Relaxed structures: Ta2O5

Films of Ta2O5 with (010) faces were cut to different thicknesses. Each has the bulk's composition, and bare surfaces. The in-plane lattice was held at the bulk's, and all atoms relaxed.

The (010) surface of Ta2O5 (Cmmm), 13.0 Å film, relaxed in LDA (VASP):
14
Lattice="3.8483 0 0 0 3.8216 0 0 0 24.2777" pbc="T T F"
O 0 0.955 6.669
O 1.924 2.866 6.667
Ta 0 2.866 7.03
O 0 2.866 8.901
Ta 0 2.866 10.796
O 1.924 2.866 10.836
O 0 0.955 11.314
O 0 2.866 12.964
O 1.924 0.955 13.442
Ta 0 0.955 13.482
O 0 0.955 15.376
Ta 0 0.955 17.248
O 1.924 0.955 17.611
O 0 2.866 17.609
